Relaxed structures: Au2SiTe4

Films of Au2SiTe4 with (101) faces were cut to different thicknesses. Each has the bulk's composition, and bare surfaces. Indices refer to the conventional cell of the ordered crystal (I-42m). The in-plane lattice was held at the bulk's, and all atoms relaxed.

Au2SiTe4 (I-42m), relaxed in PBEsol:
{"group": "I-42m", "cell": {"a": 5.782, "c": 12.02}, "sites": [["Au", "4d", 0, 0.5, 0.25], ["Si", "2a", 0, 0, 0], ["Te", "8i", 0.2308, 0.2308, 0.6066]]}

The (101) surface of Au2SiTe4 (I-42m), 5.2 Å film, relaxed in r2SCAN:
7
Lattice="7.3417 -0.0473 0 -2.3573 5.4379 0 0 0 16.9156" pbc="T T F"
Te 2.459 2.526 6.422
Te -1.316 4.532 7.314
Au 3.385 4.536 7.827
Si 2.274 1.102 8.458
Au -0.992 2.639 9.089
Te 4.582 0.63 9.601
Te 1.108 1.94 10.494

The (101) surface of Au2SiTe4 (I-42m), 5.2 Å film, relaxed in PBEsol:
7
Lattice="7.2691 0.0002 0 -2.2997 5.305 0 0 0 16.9156" pbc="T T F"
Te 2.059 2.563 6.417
Te -1.174 4.336 7.451
Au 3.474 4.361 7.651
Si 2.24 1.135 8.458
Au -0.958 2.44 9.265
Te 4.538 0.51 9.465
Te 1.322 2.244 10.499

The (101) surface of Au2SiTe4 (I-42m), 10.4 Å film, relaxed in r2SCAN:
14
Lattice="7.3417 -0.0473 0 -2.3573 5.4379 0 0 0 22.1258" pbc="T T F"
Te 1.972 2.549 6.386
Au 3.521 4.345 7.451
Te -1.199 4.357 7.556
Si 2.237 1.071 8.372
Te 4.567 0.39 9.255
Au 5.933 2.662 9.676
Te 1.159 2.201 10.381
Te 4.55 3.672 11.745
Au 0.95 0.502 12.45
Te 1.185 5.384 12.871
Si 4.638 2.112 13.754
Te -0.396 1.476 14.57
Au 1.37 3.413 14.675
Te 3.741 3.316 15.74

The (101) surface of Au2SiTe4 (I-42m), 10.4 Å film, relaxed in PBEsol:
14
Lattice="7.2691 0.0002 0 -2.2997 5.305 0 0 0 22.1258" pbc="T T F"
Te 1.979 2.545 6.469
Au 3.594 4.262 7.543
Te -1.073 4.248 7.552
Si 2.249 1.086 8.461
Te 4.564 0.366 9.382
Au 5.892 2.653 9.669
Te 1.168 2.257 10.45
Te 4.454 3.681 11.676
Au 0.936 0.504 12.457
Te 1.213 5.215 12.744
Si 4.57 2.093 13.664
Te -0.436 1.373 14.574
Au 1.332 3.282 14.583
Te 3.689 3.286 15.657

The (101) surface of Au2SiTe4 (I-42m), 15.6 Å film, relaxed in r2SCAN:
21
Lattice="7.3417 -0.0473 0 -2.3573 5.4379 0 0 0 27.336" pbc="T T F"
Te 1.984 2.588 6.363
Au 3.506 4.403 7.439
Te -1.208 4.41 7.512
Si 2.219 1.116 8.352
Te 4.55 0.446 9.227
Au 5.936 2.712 9.621
Te 1.144 2.214 10.384
Te 4.503 3.56 11.752
Au 1.003 0.352 12.302
Te 1.223 5.187 12.867
Si 4.679 1.901 13.668
Te -0.341 1.279 14.469
Au 0.981 3.573 15.034
Te 3.589 3.164 15.584
Te -0.475 4.742 16.952
Au 3.228 1.539 17.715
Te 5.829 1.001 18.109
Si -0.408 3.207 18.984
Te 1.889 2.523 19.824
Au 3.655 4.468 19.897
Te -1.321 4.385 20.973

The (101) surface of Au2SiTe4 (I-42m), 15.6 Å film, relaxed in PBEsol:
21
Lattice="7.2691 0.0002 0 -2.2997 5.305 0 0 0 27.336" pbc="T T F"
Te 2.114 2.664 6.531
Te -0.971 4.357 7.539
Au 3.693 4.382 7.671
Si 2.326 1.177 8.501
Te 4.63 0.494 9.447
Au 5.951 2.8 9.667
Te 1.202 2.278 10.51
Te 4.424 3.523 11.769
Au 1.021 0.315 12.286
Te 1.279 4.985 12.843
Si 4.668 1.838 13.668
Te -0.282 1.157 14.493
Au 1.003 3.458 15.05
Te 3.604 3.168 15.567
Te -0.554 4.668 16.826
Au 3.088 1.559 17.669
Te 5.674 0.947 17.889
Si -0.519 3.095 18.835
Au 3.477 4.288 19.665
Te 1.714 2.37 19.797
Te -1.459 4.266 20.805
